Computed properties of Os4FeGa5 (P4/mmm)

This crystal was modelled from Ru4FeGa5 (P4/mmm) by replacing Ru by Os.

How was it computed?
Structure relaxed by r2SCAN in the program VASP. Relaxed separately: PBEsol (VASP) and the machine-learned potential PET-OMat-S.

Computing times, on virtual CPUs of a shared Intel Xeon server
Method | k-points | One run
r2SCAN (VASP) | 10×10×2 | not given
r2SCAN (GPAW) | 10×10×2 | 5.5 min on 8 CPUs
PBEsol (VASP) | 10×10×2 | not given
MGGAC (VASP) | 10×10×2 | not given
PET-OMat-S | n/a | under 1 s on 1 CPU
PBEsol+DMFT (w2dynamics) | 12×12×2 | not given
One run is the wall time to compute the 10-atom cell from scratch, at fixed geometry with those k-points, plus any analysis of its bands, orbitals and charges, which differs between methods. DMFT's k-points and times are for primitive cells, which can have fewer atoms, and one run covers its bands and all the iterations of its loop.

r2SCAN tends to overstate a metal's moments. The density of states is a broadened average over interpolated bands, and can be 20% or more from the value at the Fermi level itself. The spins were started parallel, and another order may lie lower.

Where are the atoms?
The crystal is tetragonal, P4/mmm (No. 123), with a = 3.051 Å, c = 14.603 Å. Its sites are Fe 1a (0, 0, 0); Ga 1d (1/2, 1/2, 1/2), 2h (1/2, 1/2, 0.0950), 2h (1/2, 1/2, 0.2955); Os 2g (0, 0, 0.1902), 2g (0, 0, 0.3976).

What does the calculation predict?
Property | Method and value
Formation energy (eV/atom) | r2SCAN gives 0.046, PBEsol gives 0.037, PET-OMat-S gives 0.079
Spin moment per atom (μB) | r2SCAN gives 0.24, PBEsol gives 0.10
Volume per atom (Å³) | r2SCAN gives 13.60, PBEsol gives 13.33, PET-OMat-S gives 13.93
Bulk modulus (GPa) | PET-OMat-S gives 188
Density of states at E_F (states/eV per atom) | r2SCAN gives 0.70, PBEsol gives 0.84

It has no band gap in r2SCAN, and the states at the Fermi level are mainly Os d and Fe d. Dynamical mean-field theory (PBEsol+DMFT in w2dynamics; U = 6.6 eV and J = 0.82 eV on Fe d) describes the paramagnet at 600 K. Such results depend on U and J. The paramagnet is a metal whose quasiparticles are damped, so its mass enhancement is rough. It has a mass enhancement of 1.7 and unscreened d moments of up to 1.3 μB.

What is known of its stability?
At 0 K, PET-OMat-S finds it unstable, with imaginary vibration in a supercell of 40 atoms (down to 49i cm⁻¹). In r2SCAN it is unstable against its elements.